Computed properties of TiNbGaAl (Pmmm)

The starting structure is a calculated one from the Alexandria database (agm005188246).

How was it computed?
r2SCAN: meta-GGA DFT (our DFT code), gave the structure
HSE06: hybrid DFT (our DFT code), relaxed for itself
PBEsol: plane-wave DFT (our DFT code), relaxed for itself
PET-OMat-S: machine-learned potential, relaxed for itself

Computing times, on virtual CPUs of a shared AMD EPYC server
Method | k-points | One run
r2SCAN (our DFT code) | 10×10×10 | 53 s on 1 CPU
r2SCAN (VASP) | 10×10×10 | not given
PBEsol (our DFT code) | 10×10×10 | 39 s on 1 CPU
r2SCAN+SOC (our DFT code) | 10×10×10 | 1.8 min on 1 CPU
HSE06 (our DFT code) | 8×8×8 | 65 s on 2 CPUs
PET-OMat-S | n/a | under 1 s on 1 CPU
PBEsol+DMFT (w2dynamics) | 12×12×12 | not given
One run is the wall time to compute the 4-atom cell from scratch, at fixed geometry with those k-points, plus any analysis of its bands, orbitals and charges, which differs between methods. DMFT's k-points and times are for primitive cells, which can have fewer atoms, and one run covers its bands and all the iterations of its loop.

HSE06 tends to make a metal's bands too wide and its moments too large, so a GGA is often nearer to measurement. The density of states is a broadened average over interpolated bands, and can be 20% or more from the value at the Fermi level itself. A review of the runs doubts the density of states from HSE06 (our DFT code), as the k-mesh, or the interpolation on it, may be too coarse.

Where are the atoms?
Orthorhombic, Pmmm (No. 47), with a = 3.912 Å, b = 4.004 Å, c = 4.088 Å
Al 1g (0, 1/2, 1/2)
Ti 1a (0, 0, 0)
Ga 1d (1/2, 0, 1/2)
Nb 1f (1/2, 1/2, 0)

What does the calculation predict?
Formation energy (eV/atom): r2SCAN gives −0.446, HSE06 gives −0.464, PBEsol gives −0.411, PET-OMat-S gives −0.392
Volume per atom (Å³): r2SCAN gives 16.01, HSE06 gives 15.99, PBEsol gives 15.70, PET-OMat-S gives 16.26
Bulk modulus (GPa): HSE06 gives 144, PBEsol gives 143, PET-OMat-S gives 132
Density of states at E_F (states/eV per atom): r2SCAN gives 0.52, HSE06 gives 0.40, PBEsol gives 0.56
Shear modulus (GPa): HSE06 gives 74, PBEsol gives 65, PET-OMat-S gives 65
Debye temperature from elasticity (K): HSE06 gives 455, PBEsol gives 428, PET-OMat-S gives 428
Highest phonon at Γ (cm⁻¹): r2SCAN gives 333, HSE06 gives 329, PBEsol gives 328, PET-OMat-S gives 318

It has no band gap in r2SCAN, and the states at the Fermi level are mainly Ti d and Nb d. It has none in HSE06 either. Dynamical mean-field theory (PBEsol+DMFT in w2dynamics; U = 3 eV and J = 0.48 eV on Nb d; U = 3.7 eV and J = 0.57 eV on Ti d) describes the paramagnet at 600 K. Such results depend on U and J. The paramagnet is a Fermi liquid. It has a mass enhancement of 1.2 and no large unscreened d moment.

What is known of its stability?
At 0 K, r2SCAN finds no imaginary vibration at the zone centre.